Relaxed structures: Cu2AsO4

In Cu2AsO4, one As atom in 4 was replaced by Si, P or Sn. All runs used one cell of 28 atoms, in which the atoms and the lattice relaxed.

Cu2AsO4 (I41/amd), spin-polarized, relaxed in r2SCAN:
{"group": "I4_1/amd", "origin": 2, "cell": {"a": 5.622, "c": 10.063}, "sites": [["As", "4b", 0, 0.25, 0.375], ["Cu", "8c", 0, 0, 0], ["O", "16h", 0, 0.0014, 0.721]]}

Cu2AsO4 (I41/amd), spin-polarized, relaxed in PBEsol:
{"group": "I4_1/amd", "origin": 2, "cell": {"a": 5.604, "c": 10.199}, "sites": [["As", "4a", 0, 0.25, 0.875], ["Cu", "8d", 0, 0, 0.5], ["O", "16h", 0, 0.0055, 0.2202]]}

Si substituting for As in Cu2AsO4 (I41/amd), 1 in 4, spin-polarized, relaxed in r2SCAN:
{"group": "C222", "cell": {"a": 7.862, "b": 10.105, "c": 7.867}, "sites": [["As", "2c", 0, 0.5, 0.5], ["As", "4k", 0.25, 0.25, 0.2531], ["Cu", "8l", 0.1227, 0.123, 0.6332], ["Cu", "8l", 0.1326, 0.3733, 0.8782], ["O", "8l", 0.1193, 0.343, 0.127], ["O", "8l", 0.1232, 0.0905, 0.8773], ["O", "8l", 0.1257, 0.1535, 0.3819], ["O", "8l", 0.1263, 0.4039, 0.6269], ["Si", "2a", 0, 0, 0]]}

Si substituting for As in Cu2AsO4 (I41/amd), 1 in 4, spin-polarized, relaxed in PBEsol:
{"group": "C222", "cell": {"a": 7.835, "b": 10.27, "c": 7.842}, "sites": [["As", "2c", 0, 0.5, 0.5], ["As", "4k", 0.25, 0.25, 0.2532], ["Cu", "8l", 0.1226, 0.1232, 0.6333], ["Cu", "8l", 0.1329, 0.3728, 0.878], ["O", "8l", 0.117, 0.3417, 0.1249], ["O", "8l", 0.1241, 0.1541, 0.3837], ["O", "8l", 0.1244, 0.089, 0.8762], ["O", "8l", 0.1281, 0.4048, 0.6288], ["Si", "2a", 0, 0, 0]]}

P substituting for As in Cu2AsO4 (I41/amd), 1 in 4, spin-polarized, relaxed in r2SCAN:
{"group": "C222", "cell": {"a": 7.88, "b": 10.141, "c": 7.868}, "sites": [["As", "2c", 0, 0.5, 0.5], ["As", "4k", 0.25, 0.25, 0.2508], ["Cu", "8l", 0.123, 0.1227, 0.6317], ["Cu", "8l", 0.1312, 0.3783, 0.8776], ["O", "8l", 0.1151, 0.0859, 0.8848], ["O", "8l", 0.1217, 0.3447, 0.125], ["O", "8l", 0.1246, 0.1546, 0.3787], ["O", "8l", 0.1272, 0.4053, 0.6273], ["P", "2a", 0, 0, 0]]}

P substituting for As in Cu2AsO4 (I41/amd), 1 in 4, spin-polarized, relaxed in PBEsol:
{"group": "C222", "cell": {"a": 7.847, "b": 10.32, "c": 7.841}, "sites": [["As", "2c", 0, 0.5, 0.5], ["As", "4k", 0.25, 0.25, 0.2509], ["Cu", "8l", 0.1228, 0.1226, 0.6319], ["Cu", "8l", 0.1315, 0.378, 0.8777], ["O", "8l", 0.1164, 0.0844, 0.8836], ["O", "8l", 0.1192, 0.3433, 0.1229], ["O", "8l", 0.1228, 0.1556, 0.3809], ["O", "8l", 0.1295, 0.4067, 0.6297], ["P", "2a", 0, 0, 0]]}

Sn substituting for As in Cu2AsO4 (I41/amd), 1 in 4, spin-polarized, relaxed in r2SCAN:
{"group": "C222", "cell": {"a": 8.031, "b": 9.922, "c": 8.035}, "sites": [["As", "2c", 0, 0.5, 0.5], ["As", "4k", 0.25, 0.25, 0.2512], ["Cu", "8l", 0.1201, 0.3625, 0.8717], ["Cu", "8l", 0.1282, 0.1293, 0.6197], ["O", "8l", 0.123, 0.4006, 0.6228], ["O", "8l", 0.1247, 0.1515, 0.3744], ["O", "8l", 0.1266, 0.3477, 0.1259], ["O", "8l", 0.1404, 0.1179, 0.859], ["Sn", "2a", 0, 0, 0]]}

Sn substituting for As in Cu2AsO4 (I41/amd), 1 in 4, spin-polarized, relaxed in PBEsol:
{"group": "C222", "cell": {"a": 8.005, "b": 9.986, "c": 8.013}, "sites": [["As", "2c", 0, 0.5, 0.5], ["As", "4k", 0.25, 0.25, 0.2511], ["Cu", "8l", 0.12, 0.3617, 0.8718], ["Cu", "8l", 0.1282, 0.1296, 0.6198], ["O", "8l", 0.1226, 0.151, 0.3758], ["O", "8l", 0.1246, 0.4002, 0.6244], ["O", "8l", 0.1257, 0.3488, 0.1243], ["O", "8l", 0.1408, 0.1194, 0.8585], ["Sn", "2a", 0, 0, 0]]}
